Relaxed structures: SnS2

Films of SnS2 with (110) faces were cut to different thicknesses. Each has the bulk's composition, and bare surfaces. The in-plane lattice was held at the bulk's, and all atoms relaxed.

The (110) surface of SnS2 (I-42d), 8.7 Å film, relaxed in PBE:
12
Lattice="6.5656 0 0 -0.8257 6.5134 0 0 0 19.6547" pbc="T T F"
S 1.008 2.221 5.592
S 3.299 5.606 6.701
Sn 2.434 3.344 6.883
S 3.773 2.463 8.71
Sn 3.276 0.085 8.755
S 0.147 5.822 8.797
Sn -0.007 0.085 10.9
S 0.49 2.463 10.944
S 3.43 5.822 10.857
Sn 5.717 3.344 12.771
S 0.016 5.606 12.953
S 4.291 2.221 14.063

The (110) surface of SnS2 (I-42d), 10.9 Å film, relaxed in PBE:
15
Lattice="6.5656 0 0 -0.8257 6.5134 0 0 0 21.8251" pbc="T T F"
S 1.005 2.24 5.633
S 3.309 5.633 6.696
Sn 2.437 3.375 6.908
S 3.776 2.496 8.737
Sn 3.304 0.116 8.755
S 0.19 5.792 8.801
S 3.441 5.77 10.829
Sn -0.808 6.497 10.913
S 0.448 2.374 10.997
S 0.018 5.597 13.024
S 3.739 2.453 13.088
Sn 6.04 3.221 13.07
Sn 2.698 3.672 14.917
S 0.568 2.522 15.129
S 3.644 5.235 16.192

The (110) surface of SnS2 (I-42d), 13.0 Å film, relaxed in PBE:
18
Lattice="6.5656 0 0 -0.8257 6.5134 0 0 0 23.9955" pbc="T T F"
S 0.978 2.24 5.643
S 3.3 5.624 6.703
Sn 2.42 3.369 6.912
S 3.766 2.486 8.734
Sn 3.288 0.107 8.76
S 0.172 5.783 8.792
S 3.418 5.77 10.841
Sn 5.74 6.472 10.91
S 0.487 2.344 10.999
S 0.074 5.6 12.996
Sn 6.153 3.215 13.086
S 3.831 2.514 13.155
S 0.585 2.526 15.203
Sn 2.875 3.363 15.236
S 3.353 5.742 15.261
Sn 2.833 0.113 17.083
S 3.713 2.368 17.293
S 0.565 5.497 18.352

The (110) surface of SnS2 (I-42d), 15.2 Å film, relaxed in PBE:
21
Lattice="6.5656 0 0 -0.8257 6.5134 0 0 0 26.1659" pbc="T T F"
S 0.977 2.243 5.642
S 3.298 5.629 6.702
Sn 2.419 3.373 6.911
S 3.768 2.491 8.732
Sn 3.289 0.112 8.76
S 0.172 5.792 8.797
S 3.422 5.778 10.841
Sn 5.742 6.488 10.913
S 0.487 2.362 10.989
S 0.071 5.625 13.005
Sn -0.391 3.238 13.083
S 3.864 2.479 13.161
S 0.588 2.477 15.177
Sn 2.895 3.258 15.253
S 3.308 5.649 15.325
S 3.711 2.358 17.369
S 0.047 5.719 17.434
Sn 2.347 6.493 17.406
Sn 6.394 0.432 19.255
S 3.44 5.791 19.464
S 0.767 2.005 20.524
